Relaxed structures: InMnTiS3

One point defect at a time was put into InMnTiS3: In-on-Ti antisite; In vacancy; In interstitial. The perfect cell has 36 atoms. Its lattice was held, and the atoms relaxed.

InMnTiS3 (Cmcm), spin-polarized, not the ground state, relaxed in PBEsol:
{"group": "Cmcm", "cell": {"a": 3.388, "b": 12.808, "c": 9.456}, "sites": [["In", "4c", 0, 0.2606, 0.25], ["Mn", "4c", 0, 0.4142, 0.75], ["S", "4c", 0, 0.0396, 0.75], ["S", "8f", 0, 0.3657, 0.5187], ["Ti", "4a", 0, 0, 0]]}

A neutral In-on-Ti antisite in InMnTiS3 (Cmcm), 36-atom cell, spin-polarized, not the ground state, relaxed in PBEsol:
{"group": "C2/m", "cell": {"a": 12.808, "b": 10.164, "c": 9.456, "beta": 90.0}, "sites": [["In", "2a", 0, 0, 0], ["In", "4i", 0.2412, 0.5, 0.7473], ["In", "8j", 0.2356, 0.1617, 0.75], ["Mn", "4i", 0.0879, 0.5, 0.25], ["Mn", "8j", 0.0891, 0.1779, 0.2574], ["S", "4i", 0.0386, 0, 0.7406], ["S", "4i", 0.1349, 0.5, 0.4813], ["S", "4i", 0.1365, 0.5, 0.0191], ["S", "8j", 0.0392, 0.3388, 0.75], ["S", "8j", 0.1348, 0.1679, 0.4863], ["S", "8j", 0.1384, 0.1777, 0.024], ["Ti", "2c", 0, 0, 0.5], ["Ti", "4g", 0, 0.3406, 0], ["Ti", "4h", 0, 0.3348, 0.5]]}

A neutral In vacancy in InMnTiS3 (Cmcm), 36-atom cell, spin-polarized, not the ground state, relaxed in PBEsol:
{"group": "Amm2", "cell": {"a": 9.456, "b": 10.164, "c": 12.808}, "sites": [["In", "2a", 0, 0, 0.5912], ["In", "4d", 0, 0.1659, 0.0904], ["In", "4e", 0.5, 0.18, 0.5713], ["Mn", "2a", 0, 0, 0.912], ["Mn", "2b", 0.5, 0, 0.7525], ["Mn", "4d", 0, 0.1659, 0.414], ["Mn", "4e", 0.5, 0.1726, 0.2603], ["S", "2a", 0, 0, 0.2884], ["S", "2b", 0.5, 0, 0.38], ["S", "4c", 0.2263, 0, 0.9668], ["S", "4c", 0.272, 0, 0.6981], ["S", "4d", 0, 0.1682, 0.7887], ["S", "4e", 0.5, 0.1635, 0.8825], ["S", "8f", 0.2287, 0.1661, 0.4664], ["S", "8f", 0.2764, 0.166, 0.1976], ["Ti", "4c", 0.2472, 0, 0.3325], ["Ti", "8f", 0.2473, 0.1654, 0.8344]]}

A neutral In interstitial in InMnTiS3 (Cmcm), 36-atom cell, spin-polarized, not the ground state, relaxed in PBEsol:
37
Lattice="-5.0821 6.4042 0 5.0821 6.4042 0 0 0 -9.4562" pbc="T T T"
Ti 1.507 6.03 -9.363
Ti -1.628 6.109 -9.398
S -3.409 4.49 -9.319
S 3.415 4.518 -9.262
Ti 0.033 12.628 -9.32
S 3.246 7.875 -9.217
Mn -0.133 5.042 -7.448
In 1.713 3.028 -7.174
In 0.062 9.285 -7.174
S 0.137 0.319 -7.084
In -1.75 2.981 -7.101
Mn 3.504 5.149 -7.064
Mn -3.31 5.18 -7.137
S 1.544 6.483 -7.072
S -1.614 6.691 -7.107
S -0.003 4.886 -5.168
S -3.24 4.679 -4.953
S 3.414 4.658 -4.868
S 3.45 8.111 -4.85
Ti 0.068 12.701 -4.836
S -3.397 8.148 -4.686
Ti -1.697 6.545 -4.581
Ti 1.75 6.459 -4.57
S 0.064 8.151 -4.543
In 0.17 3.489 -3.146
In 0.804 10.674 -2.517
S 1.667 5.643 -2.357
S -1.757 5.927 -2.354
Mn 0.099 7.349 -2.406
Mn -3.335 7.578 -2.445
S 4.772 6.683 -2.274
In 2.587 8.569 -2.307
In -1.776 9.642 -2.247
Mn -0.152 2.19 -1.012
S -0.006 7.908 -0.198
S -0.112 4.278 -0.055
S -3.299 7.979 -0.147
